Relaxed structures: NiIn4

Films of NiIn4 with (110) faces were cut to different thicknesses. Each has the bulk's composition, and bare surfaces. The in-plane lattice was held at the bulk's, and all atoms relaxed.

NiIn4 (Ccce), relaxed in PBE (VASP):
{"group": "Ccce", "origin": 2, "cell": {"a": 6.26, "b": 12.171, "c": 6.174}, "sites": [["In", "16i", 0.2135, 0.1231, 0.0379], ["Ni", "4b", 0, 0.25, 0.75]]}

The (110) surface of NiIn4 (Ccce), 5.6 Å film, relaxed in PBE (VASP):
10
Lattice="6.1874 0 0 0 6.8554 0 0 0 17.5841" pbc="T T F"
In 4.591 1.376 7.133
In 1.537 2.272 7.417
In 3.655 5.072 7.366
In 0.644 5.915 7.568
Ni 5.69 3.64 8.339
Ni 3.591 2.729 9.245
In 2.45 0.454 10.016
In 5.626 1.297 10.218
In 1.556 4.097 10.167
In 4.69 4.993 10.451

The (110) surface of NiIn4 (Ccce), 8.3 Å film, relaxed in PBE (VASP):
15
Lattice="6.1874 0 0 0 6.8554 0 0 0 20.366" pbc="T T F"
In 1.536 6.176 7.197
In 4.545 6.213 7.22
In 1.487 2.279 7.727
In 4.479 2.345 7.692
Ni 6.118 4.312 7.839
In 1.463 4.447 10.001
In 4.649 4.428 10.044
Ni 3.037 2.468 10.183
In 4.649 0.507 10.322
In 1.463 0.488 10.365
Ni 6.118 0.623 12.527
In 1.487 2.656 12.639
In 4.479 2.59 12.674
In 4.545 5.578 13.146
In 1.536 5.615 13.169

The (110) surface of NiIn4 (Ccce), 11.1 Å film, relaxed in PBE (VASP):
20
Lattice="6.1874 0 0 0 6.8554 0 0 0 23.1479" pbc="T T F"
In 1.137 6.266 6.99
In 4.173 6.131 7.405
In 4.175 2.425 7.665
Ni 5.952 4.295 7.89
In 1.134 2.078 8.217
In 1.772 4.688 9.548
In 4.827 4.478 10.221
In 5.023 0.801 10.344
Ni 3.051 2.552 10.278
In 1.846 0.374 10.921
In 1.248 3.128 12.227
In 4.258 2.701 12.804
Ni 0.043 0.95 12.87
In 4.454 5.879 12.927
In 1.322 5.669 13.6
In 1.96 1.424 14.931
Ni 3.33 6.062 15.257
In 5.106 1.077 15.483
In 5.108 4.227 15.743
In 1.956 4.092 16.158
